Relaxed structures: Hf3GeO8

Hydrostatic pressure was applied to Hf3GeO8. The atoms and the lattice relaxed at each pressure.

Hf3GeO8 (Pmm2), unstable to distortion according to a learned potential, relaxed in PBEsol (VASP):
{"group": "Pmm2", "cell": {"a": 3.486, "b": 7.027, "c": 5.247}, "sites": [["Ge", "1a", 0, 0, 0.02], ["Hf", "1b", 0, 0.5, 0.9833], ["Hf", "2h", 0.5, 0.2539, 0.4981], ["O", "1c", 0.5, 0, 0.3494], ["O", "1c", 0.5, 0, 0.8534], ["O", "1d", 0.5, 0.5, 0.2829], ["O", "1d", 0.5, 0.5, 0.7908], ["O", "2g", 0, 0.2334, 0.1755], ["O", "2g", 0, 0.2602, 0.6865]]}

Hf3GeO8 (Pmm2), at 3 GPa, relaxed in PBEsol (VASP):
{"group": "Pmm2", "cell": {"a": 3.473, "b": 6.994, "c": 5.204}, "sites": [["Ge", "1a", 0, 0, 0.0175], ["Hf", "1b", 0, 0.5, 0.9845], ["Hf", "2h", 0.5, 0.2531, 0.4984], ["O", "1c", 0.5, 0, 0.345], ["O", "1c", 0.5, 0, 0.8505], ["O", "1d", 0.5, 0.5, 0.282], ["O", "1d", 0.5, 0.5, 0.789], ["O", "2g", 0, 0.2334, 0.1776], ["O", "2g", 0, 0.2576, 0.6898]]}

Hf3GeO8 (Pmm2), at 6 GPa, relaxed in PBEsol (VASP):
{"group": "Pmm2", "cell": {"a": 3.462, "b": 6.961, "c": 5.167}, "sites": [["Ge", "1a", 0, 0, 0.0151], ["Hf", "1b", 0, 0.5, 0.9857], ["Hf", "2h", 0.5, 0.2524, 0.4986], ["O", "1c", 0.5, 0, 0.3409], ["O", "1c", 0.5, 0, 0.848], ["O", "1d", 0.5, 0.5, 0.2812], ["O", "1d", 0.5, 0.5, 0.7874], ["O", "2g", 0, 0.2333, 0.1796], ["O", "2g", 0, 0.2552, 0.6927]]}

Hf3GeO8 (Pmm2), at 12 GPa, relaxed in PBEsol (VASP):
{"group": "Pmm2", "cell": {"a": 3.443, "b": 6.9, "c": 5.102}, "sites": [["Ge", "1a", 0, 0, 0.0105], ["Hf", "1b", 0, 0.5, 0.9876], ["Hf", "2h", 0.5, 0.2512, 0.499], ["O", "1c", 0.5, 0, 0.3339], ["O", "1c", 0.5, 0, 0.8437], ["O", "1d", 0.5, 0.5, 0.2799], ["O", "1d", 0.5, 0.5, 0.7848], ["O", "2g", 0, 0.2332, 0.1832], ["O", "2g", 0, 0.2512, 0.6976]]}
